Relaxed structures: In2GaSe2S

Shear strain was applied to In2GaSe2S between [1-100] and [0001]. The strain is the decrease of the right angle between them, in hundredths of a radian. Indices refer to the conventional cell of the ordered crystal (P3m1). Only the atoms relaxed in the strained cells.

In2GaSe2S (P3m1), relaxed in rev-vdW-DF2 (VASP):
{"group": "P3m1", "cell": {"a": 3.911, "c": 24.498}, "sites": [["Ga", "1b", "1/3", "2/3", 0.7752], ["Ga", "1c", "2/3", "1/3", 0.3338], ["In", "1a", 0, 0, 0.0022], ["In", "1a", 0, 0, 0.1166], ["In", "1b", "1/3", "2/3", 0.6675], ["In", "1c", "2/3", "1/3", 0.4413], ["S", "1a", 0, 0, 0.6194], ["S", "1c", "2/3", "1/3", 0.1648], ["Se", "1a", 0, 0, 0.8215], ["Se", "1b", "1/3", "2/3", 0.2875], ["Se", "1b", "1/3", "2/3", 0.4968], ["Se", "1c", "2/3", "1/3", 0.9464]]}

In2GaSe2S (P3m1), +1.2% shear strain between [1-100] and [0001], relaxed in r2SCAN+D3(BJ) (VASP):
{"group": "Cm", "cell": {"a": 6.717, "b": 3.878, "c": 24.632, "beta": 90.69}, "sites": [["Ga", "2a", 0.1699, 0.5, 0.7745], ["Ga", "2a", 0.3316, 0, 0.3346], ["In", "2a", 0.0005, 0, 0.1159], ["In", "2a", 0.1656, 0.5, 0.6682], ["In", "2a", 0.3344, 0, 0.4406], ["In", "2a", 0.4983, 0.5, 0.0029], ["S", "2a", 0.3358, 0, 0.1631], ["S", "2a", 0.4969, 0.5, 0.6211], ["Se", "2a", 0.0048, 0, 0.8195], ["Se", "2a", 0.163, 0.5, 0.2896], ["Se", "2a", 0.1699, 0.5, 0.495], ["Se", "2a", 0.3293, 0, 0.9483]]}

In2GaSe2S (P3m1), +1.2% shear strain between [1-100] and [0001], relaxed in rev-vdW-DF2 (VASP):
{"group": "Cm", "cell": {"a": 6.775, "b": 3.911, "c": 24.499, "beta": 90.69}, "sites": [["Ga", "2a", 0.1678, 0.5, 0.7752], ["Ga", "2a", 0.3322, 0, 0.3338], ["In", "2a", 0.0013, 0, 0.1166], ["In", "2a", 0.1654, 0.5, 0.6675], ["In", "2a", 0.3345, 0, 0.4413], ["In", "2a", 0.4991, 0.5, 0.0022], ["S", "2a", 0.3365, 0, 0.1648], ["S", "2a", 0.4967, 0.5, 0.6194], ["Se", "2a", 0.0029, 0, 0.8214], ["Se", "2a", 0.1636, 0.5, 0.2875], ["Se", "2a", 0.1701, 0.5, 0.4968], ["Se", "2a", 0.3301, 0, 0.9464]]}

In2GaSe2S (P3m1), +2.4% shear strain between [1-100] and [0001], relaxed in r2SCAN+D3(BJ) (VASP):
{"group": "Cm", "cell": {"a": 6.717, "b": 3.878, "c": 24.634, "beta": 91.38}, "sites": [["Ga", "2a", 0.1708, 0.5, 0.7745], ["Ga", "2a", 0.3308, 0, 0.3346], ["In", "2a", 0.0016, 0, 0.1158], ["In", "2a", 0.1643, 0.5, 0.6682], ["In", "2a", 0.3358, 0, 0.4407], ["In", "2a", 0.497, 0.5, 0.0028], ["S", "2a", 0.3388, 0, 0.1631], ["S", "2a", 0.4937, 0.5, 0.6211], ["Se", "2a", 0.0076, 0, 0.8194], ["Se", "2a", 0.1603, 0.5, 0.2896], ["Se", "2a", 0.1736, 0.5, 0.495], ["Se", "2a", 0.3257, 0, 0.9482]]}

In2GaSe2S (P3m1), +2.4% shear strain between [1-100] and [0001], relaxed in rev-vdW-DF2 (VASP):
{"group": "Cm", "cell": {"a": 6.775, "b": 3.911, "c": 24.5, "beta": 91.38}, "sites": [["Ga", "2a", 0.1688, 0.5, 0.7752], ["Ga", "2a", 0.3311, 0, 0.3339], ["In", "2a", 0.0028, 0, 0.1166], ["In", "2a", 0.1638, 0.5, 0.6675], ["In", "2a", 0.3359, 0, 0.4413], ["In", "2a", 0.498, 0.5, 0.0022], ["S", "2a", 0.3398, 0, 0.1648], ["S", "2a", 0.4932, 0.5, 0.6194], ["Se", "2a", 0.0056, 0, 0.8214], ["Se", "2a", 0.1607, 0.5, 0.2876], ["Se", "2a", 0.1736, 0.5, 0.4968], ["Se", "2a", 0.3267, 0, 0.9464]]}

In2GaSe2S (P3m1), +3.6% shear strain between [1-100] and [0001], relaxed in r2SCAN+D3(BJ) (VASP):
{"group": "Cm", "cell": {"a": 6.718, "b": 3.878, "c": 24.636, "beta": 92.06}, "sites": [["Ga", "2a", 0.1718, 0.5, 0.7743], ["Ga", "2a", 0.3297, 0, 0.3347], ["In", "2a", 0.0027, 0, 0.116], ["In", "2a", 0.163, 0.5, 0.668], ["In", "2a", 0.3373, 0, 0.4407], ["In", "2a", 0.4958, 0.5, 0.0029], ["S", "2a", 0.3419, 0, 0.1632], ["S", "2a", 0.4904, 0.5, 0.621], ["Se", "2a", 0.0104, 0, 0.8192], ["Se", "2a", 0.1574, 0.5, 0.2897], ["Se", "2a", 0.1772, 0.5, 0.4951], ["Se", "2a", 0.3222, 0, 0.9483]]}

In2GaSe2S (P3m1), +3.6% shear strain between [1-100] and [0001], relaxed in rev-vdW-DF2 (VASP):
{"group": "Cm", "cell": {"a": 6.776, "b": 3.911, "c": 24.502, "beta": 92.06}, "sites": [["Ga", "2a", 0.1702, 0.5, 0.7751], ["Ga", "2a", 0.3298, 0, 0.3339], ["In", "2a", 0.0034, 0, 0.1166], ["In", "2a", 0.1628, 0.5, 0.6675], ["In", "2a", 0.3371, 0, 0.4413], ["In", "2a", 0.497, 0.5, 0.0023], ["S", "2a", 0.3424, 0, 0.1648], ["S", "2a", 0.4902, 0.5, 0.6194], ["Se", "2a", 0.0088, 0, 0.8214], ["Se", "2a", 0.1576, 0.5, 0.2876], ["Se", "2a", 0.177, 0.5, 0.4968], ["Se", "2a", 0.3235, 0, 0.9464]]}
